Relaxed structures: ScMnAl

One point defect at a time was put into ScMnAl: Sc-on-Al antisite; Mn-on-Al antisite; Sc-on-Mn antisite. The perfect cell has 36 atoms. Its lattice was held, and the atoms relaxed.

ScMnAl (Imma), relaxed in r2SCAN:
{"group": "Imma", "cell": {"a": 4.992, "b": 5.223, "c": 7.172}, "sites": [["Al", "4a", 0, 0, 0], ["Mn", "4d", 0.25, 0.25, 0.75], ["Sc", "4e", 0, 0.25, 0.3854]]}

ScMnAl (Imma), relaxed in PBEsol:
{"group": "Imma", "cell": {"a": 4.961, "b": 5.227, "c": 7.072}, "sites": [["Al", "4a", 0, 0, 0], ["Mn", "4c", 0.25, 0.25, 0.25], ["Sc", "4e", 0, 0.25, 0.6133]]}

A neutral Sc-on-Al antisite in ScMnAl (Imma), 36-atom cell, spin-polarized, relaxed in r2SCAN:
{"group": "C2/m", "cell": {"a": 8.873, "b": 14.975, "c": 8.873, "beta": 107.87}, "sites": [["Al", "2d", 0, 0.5, 0.5], ["Al", "4g", 0, 0.3333, 0], ["Al", "4h", 0, 0.1681, 0.5], ["Al", "4i", 0.2436, 0.5, 0.7434], ["Al", "8j", 0.2492, 0.1661, 0.75], ["Mn", "8j", 0.0006, 0.2504, 0.7511], ["Mn", "8j", 0.0033, 0.4163, 0.2509], ["Mn", "8j", 0.0033, 0.0844, 0.2531], ["Sc", "2a", 0, 0, 0], ["Sc", "4i", 0.178, 0.5, 0.0641], ["Sc", "4i", 0.1833, 0, 0.5642], ["Sc", "8j", 0.1849, 0.333, 0.5627], ["Sc", "8j", 0.1913, 0.1701, 0.0671]]}

A neutral Sc-on-Al antisite in ScMnAl (Imma), 36-atom cell, spin-polarized, relaxed in PBEsol (doubtful):
{"group": "C2/m", "cell": {"a": 8.794, "b": 14.884, "c": 8.794, "beta": 107.06}, "sites": [["Al", "2d", 0, 0.5, 0.5], ["Al", "4g", 0, 0.3336, 0], ["Al", "4h", 0, 0.1668, 0.5], ["Al", "4i", 0.2407, 0.5, 0.7485], ["Al", "8j", 0.2441, 0.1653, 0.7519], ["Mn", "8j", 0.0005, 0.2549, 0.7476], ["Mn", "8j", 0.0008, 0.4093, 0.2545], ["Mn", "8j", 0.0025, 0.0743, 0.2613], ["Sc", "2a", 0, 0, 0], ["Sc", "4i", 0.1782, 0.5, 0.0712], ["Sc", "4i", 0.1841, 0, 0.5663], ["Sc", "8j", 0.1828, 0.3333, 0.5651], ["Sc", "8j", 0.1872, 0.1691, 0.0724]]}

A neutral Mn-on-Al antisite in ScMnAl (Imma), 36-atom cell, spin-polarized, relaxed in r2SCAN:
{"group": "C2/m", "cell": {"a": 8.873, "b": 14.975, "c": 8.873, "beta": 107.87}, "sites": [["Al", "2d", 0, 0.5, 0.5], ["Al", "4g", 0, 0.3344, 0], ["Al", "4h", 0, 0.1663, 0.5], ["Al", "4i", 0.2483, 0, 0.2456], ["Al", "8j", 0.2484, 0.3333, 0.2511], ["Mn", "2a", 0, 0, 0], ["Mn", "8j", 0.0008, 0.4175, 0.251], ["Mn", "8j", 0.001, 0.083, 0.7529], ["Mn", "8j", 0.0025, 0.2511, 0.7498], ["Sc", "4i", 0.1845, 0, 0.5622], ["Sc", "4i", 0.1886, 0.5, 0.0665], ["Sc", "8j", 0.1834, 0.1664, 0.0613], ["Sc", "8j", 0.1842, 0.3337, 0.5638]]}

A neutral Mn-on-Al antisite in ScMnAl (Imma), 36-atom cell, spin-polarized, relaxed in PBEsol (doubtful):
{"group": "C2/m", "cell": {"a": 8.794, "b": 14.884, "c": 8.794, "beta": 107.06}, "sites": [["Al", "2d", 0, 0.5, 0.5], ["Al", "4g", 0, 0.3353, 0], ["Al", "4h", 0, 0.1638, 0.5], ["Al", "4i", 0.2456, 0, 0.2411], ["Al", "8j", 0.2453, 0.3344, 0.2529], ["Mn", "2a", 0, 0, 0], ["Mn", "8j", 0.0018, 0.2407, 0.246], ["Mn", "8j", 0.0031, 0.0821, 0.761], ["Mn", "8j", 0.0045, 0.4267, 0.2481], ["Sc", "4i", 0.1831, 0, 0.5664], ["Sc", "4i", 0.1868, 0.5, 0.066], ["Sc", "8j", 0.1804, 0.1638, 0.063], ["Sc", "8j", 0.1814, 0.3333, 0.5709]]}

A neutral Sc-on-Mn antisite in ScMnAl (Imma), 36-atom cell, spin-polarized, relaxed in r2SCAN:
36
Lattice="7.4874 2.6116 -3.5861 -7.4874 2.6116 -3.5861 0 5.2233 7.1722" pbc="T T T"
Sc -0.022 3.852 -4.424
Al -2.506 2.613 -3.568
Al -2.496 5.223 -3.586
Al 2.562 5.193 -3.495
Sc -0.028 6.527 -2.642
Sc -6.24 3.917 -1.793
Mn -3.723 3.921 -1.765
Mn -1.267 3.948 -1.809
Mn 1.248 3.917 -1.793
Mn 3.763 3.887 -1.777
Mn 6.219 3.914 -1.821
Sc -2.523 1.306 -0.877
Sc 2.524 1.308 -0.944
Sc -2.498 6.527 -0.867
Sc 2.509 6.525 -0.858
Al -0.066 2.642 -0.091
Al -0.011 5.231 0.001
Al 5.002 5.222 -0.018
Al -0.018 7.829 -0.003
Al -4.92 5.256 0.092
Sc 2.518 3.983 0.838
Sc 2.508 9.07 0.837
Sc -2.469 3.917 0.877
Sc -2.494 9.142 0.867
Mn -6.24 6.529 1.793
Mn -1.248 6.533 1.807
Mn 1.248 6.529 1.793
Mn 3.744 6.525 1.78
Mn 6.211 6.501 1.771
Mn -3.715 6.557 1.815
Sc -0.012 3.988 2.749
Al 7.416 7.803 3.494
Al -2.496 5.223 3.586
Al 2.513 5.229 3.589
Al 2.506 7.827 3.585
Sc -0.013 6.533 4.444

A neutral Sc-on-Mn antisite in ScMnAl (Imma), 36-atom cell, spin-polarized, relaxed in PBEsol (doubtful):
36
Lattice="7.4422 2.6137 -3.5361 -7.4422 2.6137 -3.5361 0 5.2274 7.0722" pbc="T T T"
Sc -0.031 3.851 -4.314
Al -2.501 2.615 -3.513
Al -2.481 5.227 -3.536
Al 2.587 5.195 -3.424
Sc -0.054 6.523 -2.613
Mn 6.036 3.911 -1.876
Sc -6.202 3.921 -1.768
Mn 1.24 3.921 -1.768
Mn 3.875 3.874 -1.799
Mn -3.555 3.93 -1.661
Mn -1.394 3.967 -1.737
Sc -2.514 1.299 -0.856
Sc 2.535 1.318 -0.923
Sc -2.49 6.541 -0.816
Sc 2.484 6.527 -0.796
Al -0.106 2.646 -0.112
Al -0.023 5.229 0.01
Al 4.982 5.226 -0.023
Al -0.027 7.839 0.005
Al -4.853 5.262 0.114
Sc 2.512 3.99 0.778
Sc -2.472 9.141 0.816
Sc 2.498 9.076 0.77
Sc -2.448 3.928 0.856
Mn -3.555 6.578 1.741
Mn -6.202 6.534 1.768
Mn -1.313 6.545 1.759
Mn 1.24 6.534 1.768
Mn 3.794 6.523 1.777
Mn 6.036 6.49 1.795
Sc -0.017 3.992 2.766
Al 7.334 7.807 3.422
Al -2.481 5.227 3.536
Al 2.507 5.229 3.531
Al 2.504 7.839 3.526
Sc -0.003 6.542 4.332
